Relaxed structures: HfTi2C2N

In HfTi2C2N, every Ti atom was replaced by V, Nb or Mo. Each began in the structure of HfTi2C2N, and the atoms and the lattice relaxed within its symmetry.

HfTi2C2N (P3m1), relaxed in r2SCAN-L (VASP):
{"group": "P3m1", "cell": {"a": 3.126, "c": 7.614}, "sites": [["C", "1a", 0, 0, 0.493], ["C", "1c", "2/3", "1/3", 0.1629], ["Hf", "1c", "2/3", "1/3", 0.6639], ["N", "1b", "1/3", "2/3", 0.841], ["Ti", "1a", 0, 0, 0.0115], ["Ti", "1b", "1/3", "2/3", 0.3278]]}

HfV2C2N (P3m1), relaxed in PBEsol (our DFT code):
{"group": "P3m1", "cell": {"a": 3.056, "c": 7.248}, "sites": [["C", "1a", 0, 0, 0.482], ["C", "1c", "2/3", "1/3", 0.1636], ["Hf", "1c", "2/3", "1/3", 0.6641], ["N", "1b", "1/3", "2/3", 0.8464], ["V", "1a", 0, 0, 0.0246], ["V", "1b", "1/3", "2/3", 0.3193]]}

HfV2C2N (P3m1), relaxed in r2SCAN-L (VASP):
{"group": "P3m1", "cell": {"a": 3.083, "c": 7.313}, "sites": [["C", "1a", 0, 0, 0.484], ["C", "1c", "2/3", "1/3", 0.163], ["Hf", "1c", "2/3", "1/3", 0.6644], ["N", "1b", "1/3", "2/3", 0.8433], ["V", "1a", 0, 0, 0.0262], ["V", "1b", "1/3", "2/3", 0.3192]]}

HfNb2C2N (P3m1), relaxed in PBEsol (our DFT code):
{"group": "P3m1", "cell": {"a": 3.168, "c": 7.741}, "sites": [["C", "1a", 0, 0, 0.4973], ["C", "1c", "2/3", "1/3", 0.1649], ["Hf", "1c", "2/3", "1/3", 0.665], ["N", "1b", "1/3", "2/3", 0.8352], ["Nb", "1a", 0, 0, 0.0099], ["Nb", "1b", "1/3", "2/3", 0.3277]]}

HfNb2C2N (P3m1), relaxed in r2SCAN-L (VASP):
{"group": "P3m1", "cell": {"a": 3.198, "c": 7.785}, "sites": [["C", "1a", 0, 0, 0.4996], ["C", "1c", "2/3", "1/3", 0.1645], ["Hf", "1c", "2/3", "1/3", 0.6641], ["N", "1b", "1/3", "2/3", 0.832], ["Nb", "1a", 0, 0, 0.0136], ["Nb", "1b", "1/3", "2/3", 0.3263]]}

HfMo2C2N (P3m1), relaxed in PBEsol (our DFT code):
{"group": "P3m1", "cell": {"a": 3.185, "c": 7.456}, "sites": [["C", "1a", 0, 0, 0.4883], ["C", "1c", "2/3", "1/3", 0.1532], ["Hf", "1c", "2/3", "1/3", 0.6676], ["Mo", "1a", 0, 0, 0.0393], ["Mo", "1b", "1/3", "2/3", 0.3245], ["N", "1b", "1/3", "2/3", 0.8271]]}

HfMo2C2N (P3m1), relaxed in r2SCAN-L (VASP):
{"group": "P3m1", "cell": {"a": 3.214, "c": 7.541}, "sites": [["C", "1a", 0, 0, 0.4902], ["C", "1c", "2/3", "1/3", 0.1512], ["Hf", "1c", "2/3", "1/3", 0.6683], ["Mo", "1a", 0, 0, 0.0427], ["Mo", "1b", "1/3", "2/3", 0.3251], ["N", "1b", "1/3", "2/3", 0.8226]]}

HfV2C2N (P3m1), held on the lattice of HfTi2C2N, relaxed in r2SCAN (our DFT code):
{"group": "P3m1", "cell": {"a": 3.123, "c": 7.613}, "sites": [["C", "1a", 0, 0, 0.484], ["C", "1c", "2/3", "1/3", 0.1621], ["Hf", "1c", "2/3", "1/3", 0.6641], ["N", "1b", "1/3", "2/3", 0.8385], ["V", "1a", 0, 0, 0.0301], ["V", "1b", "1/3", "2/3", 0.3212]]}

HfV2C2N (P3m1), held on the lattice of HfTi2C2N, relaxed in PBEsol (our DFT code):
{"group": "P3m1", "cell": {"a": 3.101, "c": 7.557}, "sites": [["C", "1a", 0, 0, 0.4827], ["C", "1c", "2/3", "1/3", 0.163], ["Hf", "1c", "2/3", "1/3", 0.6639], ["N", "1b", "1/3", "2/3", 0.8417], ["V", "1a", 0, 0, 0.028], ["V", "1b", "1/3", "2/3", 0.3207]]}

HfV2C2N (P3m1), held on the lattice of HfTi2C2N, relaxed in r2SCAN-L (VASP):
{"group": "P3m1", "cell": {"a": 3.126, "c": 7.614}, "sites": [["C", "1a", 0, 0, 0.4847], ["C", "1c", "2/3", "1/3", 0.1624], ["Hf", "1c", "2/3", "1/3", 0.6645], ["N", "1b", "1/3", "2/3", 0.8382], ["V", "1a", 0, 0, 0.0291], ["V", "1b", "1/3", "2/3", 0.3212]]}
